Relaxed structures: Ag4CuIn3

One point defect at a time was put into Ag4CuIn3: Cu vacancy; Ag vacancy (site 3 of 4); In vacancy (site 2 of 3). The perfect cell has 32 atoms. Its lattice was held, and the atoms relaxed.

A neutral Cu vacancy in Ag4CuIn3 (P3m1), 32-atom cell, relaxed in r2SCAN (doubtful: the cells may differ in a second way, such as a distortion that only some of them made, so their differences needn't come from the stated change):
{"group": "P3m1", "cell": {"a": 6.194, "c": 18.251}, "sites": [["Ag", "1a", 0, 0, 0.0069], ["Ag", "1a", 0, 0, 0.7473], ["Ag", "1b", "1/3", "2/3", 0.3712], ["Ag", "1c", "2/3", "1/3", 0.6241], ["Ag", "3d", 0.1647, 0.3293, 0.623], ["Ag", "3d", 0.3371, 0.1686, 0.352], ["Ag", "3d", 0.5, 0.0001, 0.7461], ["Ag", "3d", 0.502, 0.004, 0.01], ["Cu", "3d", 0.0596, 0.5298, 0.2528], ["In", "1a", 0, 0, 0.4837], ["In", "1b", "1/3", "2/3", 0.8756], ["In", "1c", "2/3", "1/3", 0.1621], ["In", "3d", 0.1629, 0.3258, 0.1378], ["In", "3d", 0.334, 0.167, 0.8775], ["In", "3d", 0.5015, 0.0031, 0.4933]]}

A neutral Cu vacancy in Ag4CuIn3 (P3m1), 32-atom cell, relaxed in PBEsol (doubtful: the cells may differ in a second way, such as a distortion that only some of them made, so their differences needn't come from the stated change):
{"group": "P3m1", "cell": {"a": 6.128, "c": 18.045}, "sites": [["Ag", "1a", 0, 0, 0.6238], ["Ag", "1b", "1/3", "2/3", 0.0062], ["Ag", "1b", "1/3", "2/3", 0.7475], ["Ag", "1c", "2/3", "1/3", 0.3711], ["Ag", "3d", 0.0035, 0.5018, 0.6228], ["Ag", "3d", 0.1656, 0.3311, 0.3539], ["Ag", "3d", 0.329, 0.1645, 0.0094], ["Ag", "3d", 0.3338, 0.1669, 0.7465], ["Cu", "3d", 0.3871, 0.1936, 0.253], ["In", "1a", 0, 0, 0.1576], ["In", "1b", "1/3", "2/3", 0.4855], ["In", "1c", "2/3", "1/3", 0.8762], ["In", "3d", 0.0077, 0.5039, 0.1378], ["In", "3d", 0.1663, 0.3326, 0.8768], ["In", "3d", 0.3303, 0.1652, 0.4934]]}

A neutral Ag vacancy (site 3 of 4) in Ag4CuIn3 (P3m1), 32-atom cell, relaxed in r2SCAN (doubtful: the cells may differ in a second way, such as a distortion that only some of them made, so their differences needn't come from the stated change):
{"group": "P3m1", "cell": {"a": 6.194, "c": 18.251}, "sites": [["Ag", "1a", 0, 0, 0.0055], ["Ag", "1b", "1/3", "2/3", 0.3724], ["Ag", "1c", "2/3", "1/3", 0.6253], ["Ag", "3d", 0.1632, 0.3265, 0.6271], ["Ag", "3d", 0.3367, 0.1684, 0.3563], ["Ag", "3d", 0.5006, 0.0013, 0.7467], ["Ag", "3d", 0.5042, 0.0084, 0.0066], ["Cu", "1a", 0, 0, 0.2478], ["Cu", "3d", 0.0564, 0.5282, 0.2534], ["In", "1a", 0, 0, 0.4916], ["In", "1b", "1/3", "2/3", 0.8742], ["In", "1c", "2/3", "1/3", 0.1601], ["In", "3d", 0.1663, 0.3325, 0.1339], ["In", "3d", 0.3279, 0.1639, 0.8725], ["In", "3d", 0.5019, 0.0038, 0.4953]]}

A neutral Ag vacancy (site 3 of 4) in Ag4CuIn3 (P3m1), 32-atom cell, relaxed in PBEsol (doubtful: the cell's symmetry or starting geometry may have kept it from a lower structure):
{"group": "P3m1", "cell": {"a": 6.128, "c": 18.045}, "sites": [["Ag", "1a", 0, 0, 0.0073], ["Ag", "1b", "1/3", "2/3", 0.3627], ["Ag", "1c", "2/3", "1/3", 0.6251], ["Ag", "3d", 0.164, 0.3281, 0.6269], ["Ag", "3d", 0.3327, 0.1664, 0.3621], ["Ag", "3d", 0.5001, 0.0002, 0.7471], ["Ag", "3d", 0.5014, 0.0028, 0.0059], ["Cu", "1a", 0, 0, 0.2516], ["Cu", "3d", 0.0026, 0.5013, 0.2524], ["In", "1a", 0, 0, 0.4953], ["In", "1b", "1/3", "2/3", 0.875], ["In", "1c", "2/3", "1/3", 0.1392], ["In", "3d", 0.1668, 0.3336, 0.1377], ["In", "3d", 0.3272, 0.1636, 0.8721], ["In", "3d", 0.5001, 0.0003, 0.4946]]}

A neutral In vacancy (site 2 of 3) in Ag4CuIn3 (P3m1), 32-atom cell, relaxed in r2SCAN (doubtful: the cells may differ in a second way, such as a distortion that only some of them made, so their differences needn't come from the stated change):
{"group": "P3m1", "cell": {"a": 6.194, "c": 18.251}, "sites": [["Ag", "1a", 0, 0, 0.0058], ["Ag", "1a", 0, 0, 0.7447], ["Ag", "1b", "1/3", "2/3", 0.3733], ["Ag", "1c", "2/3", "1/3", 0.6223], ["Ag", "3d", 0.0001, 0.5, 0.745], ["Ag", "3d", 0.1644, 0.3289, 0.6205], ["Ag", "3d", 0.3372, 0.1686, 0.358], ["Ag", "3d", 0.5032, 0.0065, 0.0088], ["Cu", "1a", 0, 0, 0.2502], ["Cu", "3d", 0.0565, 0.5283, 0.2543], ["In", "1b", "1/3", "2/3", 0.8747], ["In", "1c", "2/3", "1/3", 0.1618], ["In", "3d", 0.1658, 0.3316, 0.1353], ["In", "3d", 0.3339, 0.167, 0.876], ["In", "3d", 0.5018, 0.0035, 0.4935]]}

A neutral In vacancy (site 2 of 3) in Ag4CuIn3 (P3m1), 32-atom cell, relaxed in PBEsol (doubtful: the cells may differ in a second way, such as a distortion that only some of them made, so their differences needn't come from the stated change):
{"group": "P3m1", "cell": {"a": 6.128, "c": 18.045}, "sites": [["Ag", "1a", 0, 0, 0.0052], ["Ag", "1a", 0, 0, 0.7451], ["Ag", "1b", "1/3", "2/3", 0.3731], ["Ag", "1c", "2/3", "1/3", 0.6222], ["Ag", "3d", 0.0005, 0.5003, 0.7454], ["Ag", "3d", 0.1645, 0.3291, 0.6206], ["Ag", "3d", 0.3369, 0.1684, 0.3596], ["Ag", "3d", 0.5032, 0.0064, 0.0082], ["Cu", "1a", 0, 0, 0.2507], ["Cu", "3d", 0.0512, 0.5256, 0.2544], ["In", "1b", "1/3", "2/3", 0.8751], ["In", "1c", "2/3", "1/3", 0.158], ["In", "3d", 0.1658, 0.3317, 0.1351], ["In", "3d", 0.3339, 0.1669, 0.8753], ["In", "3d", 0.5016, 0.0033, 0.4939]]}
